Relaxed structures: Pb3S2Se

In Pb3S2Se, one S atom in 8 was replaced by Cl, As or Sb. All runs used one cell of 24 atoms, in which the atoms and the lattice relaxed.

Cl substituting for S in Pb3S2Se (P-3m1), 1 in 8, relaxed in PBEsol (GPAW):
{"group": "P3m1", "cell": {"a": 8.474, "c": 10.325}, "sites": [["Cl", "1a", 0, 0, 0.6613], ["Pb", "1a", 0, 0, 0.1759], ["Pb", "1b", "1/3", "2/3", 0.8249], ["Pb", "1c", "2/3", "1/3", 0.5001], ["Pb", "3d", 0.1723, 0.3445, 0.4948], ["Pb", "3d", 0.3437, 0.1718, 0.8302], ["Pb", "3d", 0.5003, 0.0007, 0.1757], ["S", "1b", "1/3", "2/3", 0.3383], ["S", "3d", 0.0003, 0.5001, 0.6622], ["S", "3d", 0.3335, 0.1668, 0.3371], ["Se", "1c", "2/3", "1/3", 0.9995], ["Se", "3d", 0.1666, 0.3333, 0]]}

As substituting for S in Pb3S2Se (P-3m1), 1 in 8, relaxed in PBEsol (GPAW):
{"group": "P3m1", "cell": {"a": 8.371, "c": 10.415}, "sites": [["As", "1a", 0, 0, 0.6634], ["Pb", "1a", 0, 0, 0.1752], ["Pb", "1b", "1/3", "2/3", 0.8258], ["Pb", "1c", "2/3", "1/3", 0.4989], ["Pb", "3d", 0.1663, 0.3325, 0.5012], ["Pb", "3d", 0.3328, 0.1664, 0.8235], ["Pb", "3d", 0.5, 0.0001, 0.1753], ["S", "1b", "1/3", "2/3", 0.3321], ["S", "3d", 0.0004, 0.5002, 0.6623], ["S", "3d", 0.3337, 0.1669, 0.3374], ["Se", "1c", "2/3", "1/3", 0.0052], ["Se", "3d", 0.1666, 0.3332, 0.0003]]}

Sb substituting for S in Pb3S2Se (P-3m1), 1 in 8, relaxed in PBEsol (GPAW):
{"group": "P3m1", "cell": {"a": 8.417, "c": 10.468}, "sites": [["Pb", "1a", 0, 0, 0.1752], ["Pb", "1b", "1/3", "2/3", 0.8256], ["Pb", "1c", "2/3", "1/3", 0.4988], ["Pb", "3d", 0.0005, 0.5003, 0.1751], ["Pb", "3d", 0.1706, 0.3411, 0.4964], ["Pb", "3d", 0.3433, 0.1716, 0.828], ["S", "1b", "1/3", "2/3", 0.3263], ["S", "3d", 0.0002, 0.5001, 0.6622], ["S", "3d", 0.3336, 0.1668, 0.3373], ["Sb", "1a", 0, 0, 0.6642], ["Se", "1c", "2/3", "1/3", 0.0119], ["Se", "3d", 0.1667, 0.3335, 0.0003]]}
